In4Bi3As (P-43m)

This crystal was built from InSb (F-43m) by replacing Sb by As, then replacing 75% of the As by Bi in an ordered pattern.

How was it computed?
The geometry is from r2SCAN (our DFT code, 500 eV cutoff) under symmetry constraints. Values from PBEsol (our DFT code), the machine-learned potential SevenNet-0 and SCAN+rVV10 (VASP) follow a separate relaxation.

Computing times, on virtual CPUs of a shared Intel Xeon server
Method | k-points | One run
r2SCAN (our DFT code) | 6×6×6 | 3 min on 1 CPU
PBEsol (our DFT code) | 6×6×6 | 67 s on 1 CPU
r2SCAN+D4 (our DFT code) | 6×6×6 | 36 s on 1 CPU
SCAN+rVV10 (VASP) | 6×6×6 | not given
HSE06 (VASP) | 6×6×6 | not given
SevenNet-0 | n/a | under 1 s on 1 CPU
One run is the wall time to compute the 8-atom cell from scratch, at fixed geometry with those k-points, plus any analysis of its bands, orbitals and charges, which differs between methods. HSE06 (VASP) takes its exact exchange from every second k-point along each axis.

SCAN+rVV10 is the meta-GGA SCAN with nonlocal correlation for dispersion forces.

Where are the atoms?
data_In4Bi3As
_symmetry_space_group_name_H-M 'P-43m'
_symmetry_Int_Tables_number 215
_cell_length_a 6.594
_cell_length_b 6.594
_cell_length_c 6.594
_cell_angle_alpha 90
_cell_angle_beta 90
_cell_angle_gamma 90
loop_
_atom_site_label
_atom_site_fract_x
_atom_site_fract_y
_atom_site_fract_z
In1 0.2376 0.2376 0.2376
Bi1 0 0.5 0.5
As1 0 0 0

What is known of its stability?
At 0 K, PBEsol finds no imaginary vibration at the zone centre. Its r2SCAN energy of mixing from InAs and InBi in the F-43m structure is +31 meV/atom.

What does the calculation predict?
Property | r2SCAN | PBEsol | SevenNet-0 | SCAN+rVV10
Formation energy (eV/atom) | −0.130 | 0.019 | −0.024 | −0.089
Volume per atom (Å³) | 35.83 | 35.30 | 37.63 | 34.80
Bulk modulus (GPa) | 40 | 39 | 33 | n/a
Shear modulus (GPa) | 18 | 15 | 10 | n/a
Debye temperature from elasticity (K) | 165 | 152 | 124 | n/a

It has no band gap in r2SCAN. It has none in HSE06 either.